Relaxed structures: Sr2Ca2Bi2O

Films of Sr2Ca2Bi2O with (100) faces were cut to different thicknesses. Each has the bulk's composition, and bare surfaces. Indices refer to the conventional cell of the ordered crystal (Imm2). On the tetragonal axes of the simpler crystal in which Ca and Sr aren't told apart, (100) is of the type {100}. The in-plane lattice was held at the bulk's, and all atoms relaxed.

The (100) surface of Sr2Ca2Bi2O (Imm2), 4.8 Å film, relaxed in PBEsol:
14
Lattice="17.1563 0 0 0 4.8739 0 0 0 15.3908" pbc="T T F"
Sr 4.839 2.437 5.514
Sr 9.255 0 5.947
Bi 1.701 2.437 6.227
O 9.619 2.437 6.373
Bi 6.177 0 7.111
Ca 16.802 0 7.238
Ca 11.476 2.437 7.54
Ca 2.898 0 7.851
Ca 8.223 2.437 8.153
Bi 14.756 2.437 8.28
O 1.041 0 9.018
Bi 10.279 0 9.164
Sr 0.677 2.437 9.443
Sr 13.417 0 9.877

The (100) surface of Sr2Ca2Bi2O (Imm2), 7.2 Å film, relaxed in PBEsol:
21
Lattice="17.1563 0 0 0 4.8739 0 0 0 17.7817" pbc="T T F"
Sr 8.811 0 6.334
Ca 17.003 0 6.392
Bi 14.668 2.437 6.437
Bi 2.074 2.437 6.459
O 9.328 2.437 6.641
Sr 5.16 2.437 6.797
Ca 11.551 2.437 6.888
Ca 2.274 0 8.891
Bi 6.342 0 8.891
Bi 10.979 0 8.891
Sr 14.352 0 8.891
O 17.067 0 8.891
Ca 8.743 2.437 8.891
Sr 16.969 2.437 8.891
Ca 11.551 2.437 10.894
Sr 5.16 2.437 10.984
O 9.328 2.437 11.141
Bi 2.074 2.437 11.323
Bi 14.668 2.437 11.345
Sr 8.811 0 11.448
Ca 17.003 0 11.389

The (100) surface of Sr2Ca2Bi2O (Imm2), 9.6 Å film, relaxed in PBEsol:
28
Lattice="17.1563 0 0 0 4.8739 0 0 0 20.1725" pbc="T T F"
Ca 16.878 0 6.342
Sr 9.005 0 6.392
Bi 1.998 2.437 6.388
Bi 14.646 2.437 6.616
Sr 5.104 2.437 6.713
O 9.447 2.437 6.671
Ca 11.603 2.437 7.196
Bi 6.315 0 8.505
Ca 2.375 0 8.633
Ca 8.658 2.437 8.854
Sr 17.007 2.437 8.85
Sr 14.308 0 8.976
O 17.152 0 8.963
Bi 10.976 0 9.145
Bi 2.398 2.437 11.028
Sr 5.73 2.437 11.197
O 8.574 2.437 11.209
Ca 0.08 0 11.318
Sr 8.428 0 11.322
Ca 10.953 2.437 11.539
Bi 14.893 2.437 11.667
Ca 3.025 0 12.977
O 0.869 0 13.502
Sr 13.682 0 13.459
Bi 6.068 0 13.556
Bi 10.576 0 13.784
Sr 0.426 2.437 13.781
Ca 8.3 2.437 13.83

The (100) surface of Sr2Ca2Bi2O (Imm2), 12.0 Å film, relaxed in PBEsol:
35
Lattice="17.1563 0 0 0 4.8739 0 0 0 22.5634" pbc="T T F"
Ca 16.993 0 6.3
Sr 8.883 0 6.387
Bi 2.08 2.437 6.418
Bi 14.681 2.437 6.397
O 9.371 2.437 6.68
Sr 5.15 2.437 6.818
Ca 11.591 2.437 7.028
Ca 2.356 0 8.773
Bi 6.275 0 8.764
Sr 14.31 0 8.842
Sr 16.994 2.437 8.82
O 0.014 0 8.89
Ca 8.716 2.437 8.885
Bi 10.98 0 9.003
Sr 8.581 0 11.282
Ca 17.08 0 11.282
Bi 2.251 2.437 11.282
Sr 5.462 2.437 11.282
O 8.913 2.437 11.282
Ca 11.35 2.437 11.282
Bi 14.65 2.437 11.282
Bi 10.98 0 13.561
O 0.014 0 13.674
Sr 14.31 0 13.722
Ca 8.716 2.437 13.678
Sr 16.994 2.437 13.744
Ca 2.356 0 13.791
Bi 6.275 0 13.8
Ca 11.591 2.437 15.536
Sr 5.15 2.437 15.746
O 9.371 2.437 15.883
Bi 2.08 2.437 16.145
Sr 8.883 0 16.176
Bi 14.681 2.437 16.166
Ca 16.993 0 16.263
